Trigonal HfSi5C5Sn from first principles

This crystal was derived from GeSi5C5Sn (P3m1; itself made from SiC by substitution) by replacing Ge by Hf.

How was it computed?
Structure relaxed by rev-vdW-DF2 in the program VASP.

Computing times, on virtual CPUs of a shared server
Method | k-points | One run
rev-vdW-DF2 (VASP) | 13×13×2 | 2.1 min on 4 CPUs
One run is the wall time to compute the 12-atom cell from scratch, at fixed geometry with those k-points, plus any analysis of its bands, orbitals and charges, which differs between methods.

A machine-learned potential finds that this structure, once disturbed, distorts and gains at least 81 meV per atom. The density of states is a broadened average over interpolated bands, and can be 20% or more from the value at the Fermi level itself. The orbitals' densities at the program's own Fermi level add up to more than the rev-vdW-DF2 density of states. Two such values in three are over 10% too low, and some by half. The formation energy's elemental references include diamond-cubic C.

What does the calculation predict?
Formation energy (eV/atom): rev-vdW-DF2 gives −0.094
Volume per atom (Å³): rev-vdW-DF2 gives 12.69
Density of states within 0.4 eV of E_F (states/eV per atom): rev-vdW-DF2 gives 0.17

It has no band gap in rev-vdW-DF2, and the states at the Fermi level are mainly Hf d.

Where are the atoms?
data_HfSi5C5Sn
_symmetry_space_group_name_H-M 'P3m1'
_symmetry_Int_Tables_number 156
_cell_length_a 3.109
_cell_length_b 3.109
_cell_length_c 18.186
_cell_angle_alpha 90
_cell_angle_beta 90
_cell_angle_gamma 120
loop_
_atom_site_label
_atom_site_fract_x
_atom_site_fract_y
_atom_site_fract_z
C1 0.3333 0.6667 0.8466
C2 0.3333 0.6667 0.4299
C3 0.6667 0.3333 0.7081
C4 0 0 0.5694
C5 0.6667 0.3333 0.9842
Si1 0.6667 0.3333 0.8118
Si2 0 0 0.3934
Si3 0 0 0.6731
Si4 0.3333 0.6667 0.5342
Si5 0.3333 0.6667 0.9509
Hf1 0 0 0.2389
Sn1 0.6667 0.3333 0.1058